Relaxed structures: Zn2PBr

Biaxial strain was applied to Zn2PBr in the (0001) plane. Positive strain is tensile. Indices refer to the conventional cell of the ordered crystal (R3m). The atoms and the rest of the lattice relaxed, so that the only stress is the imposed one.

Zn2PBr (R3m), -1% biaxial strain in the (0001) plane, relaxed in PBE+D3(BJ) (VASP):
{"group": "R3m", "cell": {"a": 3.945, "c": 20.455}, "sites": [["Br", "3a", 0, 0, 0.8755], ["P", "3a", 0, 0, 0.3682], ["Zn", "3a", 0, 0, 0.0281], ["Zn", "3a", 0, 0, 0.4782]]}

Zn2PBr (R3m), +1% biaxial strain in the (0001) plane, relaxed in PBE+D3(BJ) (VASP):
{"group": "R3m", "cell": {"a": 4.025, "c": 20.239}, "sites": [["Br", "3a", 0, 0, 0.8752], ["P", "3a", 0, 0, 0.3677], ["Zn", "3a", 0, 0, 0.0282], ["Zn", "3a", 0, 0, 0.4789]]}

Zn2PBr (R3m), +2% biaxial strain in the (0001) plane, relaxed in PBE+D3(BJ) (VASP):
{"group": "R3m", "cell": {"a": 4.065, "c": 20.131}, "sites": [["Br", "3a", 0, 0, 0.125], ["P", "3a", 0, 0, 0.6325], ["Zn", "3a", 0, 0, 0.5207], ["Zn", "3a", 0, 0, 0.9718]]}

Zn2PBr (R3m), +2% biaxial strain in the (0001) plane, other dimensions held, relaxed in PBE+D3(BJ) (VASP):
{"group": "R3m", "cell": {"a": 4.065, "c": 20.346}, "sites": [["Br", "3a", 0, 0, 0.1256], ["P", "3a", 0, 0, 0.632], ["Zn", "3a", 0, 0, 0.5211], ["Zn", "3a", 0, 0, 0.9712]]}
